Crystal record: CsRbMg2Br3I3 (P-6m2)

This crystal was modelled from Cs2Mg2Br3I3 (P-6m2; itself made from CsMgBr3 by substitution) by replacing 50% of the Cs by Rb in an ordered pattern.

How was it computed?
The geometry is from PBEsol (VASP, 450 eV cutoff) under symmetry constraints. Single-point runs followed with the hybrid PBE0@PBE (GPAW). Values from the machine-learned potential PET-OMat-S follow a separate relaxation.

Computing times, on virtual CPUs of a shared server
Method | k-points | One run
PBEsol (VASP) | 4×4×4 | not given
r2SCAN (GPAW) | 4×4×4 | 5.3 min on 4 CPUs
PBE0@PBE (GPAW) | 2×2×2 | 87 s on 2 CPUs
PET-OMat-S | n/a | under 1 s on 1 CPU
One run is the wall time to compute the 10-atom cell from scratch, at fixed geometry with those k-points, plus any analysis of its bands, orbitals and charges, which differs between methods.

Spin-orbit coupling is left out of the properties listed below, though the crystal holds I. The formation energy's elemental references include the Br2 molecule and the I2 molecule.

Where are the atoms?
The crystal is hexagonal (P-6m2). Its primitive cell in POSCAR format:
CsRbMg2Br3I3
1.0
7.9053 0 0
-3.9526 6.8462 0
0 0 6.6901
Mg Br I Rb Cs
2 3 3 1 1
Direct
0 0 0.2394
0 0 0.7606
0.6894 0.8447 0
0.1553 0.8447 0
0.1553 0.3106 0
0.8316 0.1684 0.5
0.3368 0.1684 0.5
0.8316 0.6632 0.5
0.6667 0.3333 0
0.3333 0.6667 0.5

What does the calculation predict?
Band gap (eV): PBEsol gives 3.34, PBE0@PBE gives 5.17
Formation energy (eV/atom): PBEsol gives −1.599, PET-OMat-S gives −1.564
Volume per atom (Å³): PBEsol gives 36.21, PET-OMat-S gives 39.46
Harmonic-mean electron mass (m_e): PBEsol gives 0.286

In PBEsol the gap is direct; the valence edge is mainly I p; the conduction edge is mainly Mg s, I s and Br s. RPBE in the program GPAW disagrees on the volume per atom, giving 43.60 Å³. Local-orbital BLYP+D3 in the program SIESTA disagrees on the formation energy, giving −2.057 eV/atom.

What is known of its stability?
At 0 K, PBEsol finds almost no stiffness against one strain, though local-orbital BLYP+D3 in the program SIESTA finds no imaginary vibration at the zone centre.